Relaxed structures: Nb2W2Mo

Biaxial strain was applied to Nb2W2Mo in the (001) plane. Positive strain is tensile. Indices refer to the conventional cell of the ordered crystal (C2/m). The atoms and the rest of the lattice relaxed, so that the only stress is the imposed one.

Nb2W2Mo (C2/m), -1% biaxial strain in the (001) plane, relaxed in LDA (VASP):
{"group": "C2/m", "cell": {"a": 12.931, "b": 4.443, "c": 2.785, "beta": 97.86}, "sites": [["Mo", "2b", 0, 0.5, 0], ["Nb", "4i", 0.1982, 0.5, 0.8017], ["W", "4i", 0.0973, 0, 0.3983]]}

Nb2W2Mo (C2/m), -2% biaxial strain in the (001) plane, relaxed in LDA (VASP):
{"group": "C2/m", "cell": {"a": 12.801, "b": 4.398, "c": 2.821, "beta": 97.82}, "sites": [["Mo", "2b", 0, 0.5, 0], ["Nb", "4i", 0.1983, 0.5, 0.8013], ["W", "4i", 0.0974, 0, 0.3981]]}

Nb2W2Mo (C2/m), -3% biaxial strain in the (001) plane, relaxed in LDA (VASP):
{"group": "C2/m", "cell": {"a": 12.67, "b": 4.353, "c": 2.858, "beta": 97.83}, "sites": [["Mo", "2b", 0, 0.5, 0], ["Nb", "4i", 0.1984, 0.5, 0.8011], ["W", "4i", 0.0976, 0, 0.398]]}

Nb2W2Mo (C2/m), -3% biaxial strain in the (001) plane, other dimensions held, relaxed in LDA (VASP):
{"group": "C2/m", "cell": {"a": 12.67, "b": 4.353, "c": 2.751, "beta": 97.71}, "sites": [["Mo", "2b", 0, 0.5, 0], ["Nb", "4i", 0.1985, 0.5, 0.8029], ["W", "4i", 0.0978, 0, 0.3985]]}
